Relaxed structures: Ti3GeO8

One point defect at a time was put into Ti3GeO8: O vacancy (site 4 of 8); Ti vacancy (site 1 of 3). The perfect cell has 24 atoms. Its lattice was held, and the atoms relaxed.

Ti3GeO8 (Pm), relaxed in PBEsol (VASP):
{"group": "Pm", "cell": {"a": 5.822, "b": 3.726, "c": 8.83, "beta": 90.93}, "sites": [["Ge", "1a", 0.474, 0, 0.1388], ["O", "1a", 0.1958, 0, 0.2121], ["O", "1a", 0.5089, 0, 0.9301], ["O", "1a", 0.6974, 0, 0.2761], ["O", "1a", 0.9887, 0, 0.5827], ["O", "1b", 0.0186, 0.5, 0.4117], ["O", "1b", 0.2992, 0.5, 0.7261], ["O", "1b", 0.4927, 0.5, 0.0918], ["O", "1b", 0.7959, 0.5, 0.7749], ["Ti", "1a", 0.9806, 0, 0.3556], ["Ti", "1b", 0.0218, 0.5, 0.6331], ["Ti", "1b", 0.5264, 0.5, 0.8671]]}

A neutral O vacancy (site 4 of 8) in Ti3GeO8 (Pm), 24-atom cell, relaxed in PBEsol (VASP):
23
Lattice="-5.8219 3.7261 0.0477 5.8219 3.7261 -0.0477 0.0708 -3.7261 -8.8297" pbc="T T T"
Ti 2.897 1.703 -7.543
Ti -2.925 2.023 -7.496
O 2.913 0 -7.032
O 1.38 2.278 -6.787
O -1.434 -1.427 -6.691
O -4.442 1.448 -6.739
O -1.434 1.427 -6.691
Ti 0.002 -1.852 -5.685
Ti 0.002 1.852 -5.685
O 0.449 0 -5.243
O -0.362 3.726 -5.236
O -0.032 1.85 -3.744
O -0.032 5.603 -3.744
Ti 0.23 0 -3.253
Ti -0.077 3.726 -3.273
O 1.654 3.726 -2.705
O -1.268 0 -2.226
O -4.107 3.726 -2.232
O -1.364 3.726 -2.034
Ge 2.972 3.726 -1.586
Ge -2.823 3.726 -0.943
O 2.843 2.271 -0.581
O 2.843 5.182 -0.581
